Computed properties of AgAlOSe (Pmm2)

The starting structure is that of CuO (Cccm), with half of the O replaced by Se and Cu replaced by equal parts of Ag and Al in one ordered arrangement.

Structure relaxed by PBE+D3(BJ) in the program VASP.

Computing times, on virtual CPUs of a shared server
Method | k-points | One run
PBE+D3(BJ) (VASP) | 7×6×13 | 3.2 min on 1 CPU
r2SCAN+D3(BJ) (VASP) | 7×6×13 | 7.3 min on 2 CPUs
One run is the wall time to compute the 4-atom cell from scratch, at fixed geometry with those k-points, plus any analysis of its bands, orbitals and charges, which differs between methods.

A machine-learned potential finds that this structure, once disturbed, distorts and gains at least 170 meV per atom. The density of states is a broadened average over interpolated bands, and can be 20% or more from the value at the Fermi level itself.

Formation energy (eV/atom): PBE+D3(BJ) gives −0.754
Volume per atom (Å³): PBE+D3(BJ) gives 23.80
Density of states at E_F (states/eV per atom): PBE+D3(BJ) gives 0.13

It has no band gap in PBE+D3(BJ).

data_AgAlOSe
_symmetry_space_group_name_H-M 'Pmm2'
_symmetry_Int_Tables_number 25
_cell_length_a 2.92
_cell_length_b 5.167
_cell_length_c 6.31
_cell_angle_alpha 90
_cell_angle_beta 90
_cell_angle_gamma 90
loop_
_atom_site_label
_atom_site_fract_x
_atom_site_fract_y
_atom_site_fract_z
O1 0.5 0.5 0.8598
Al1 0 0.5 0.0051
Se1 0.5 0.5 0.3475
Ag1 0.5 0 0.2876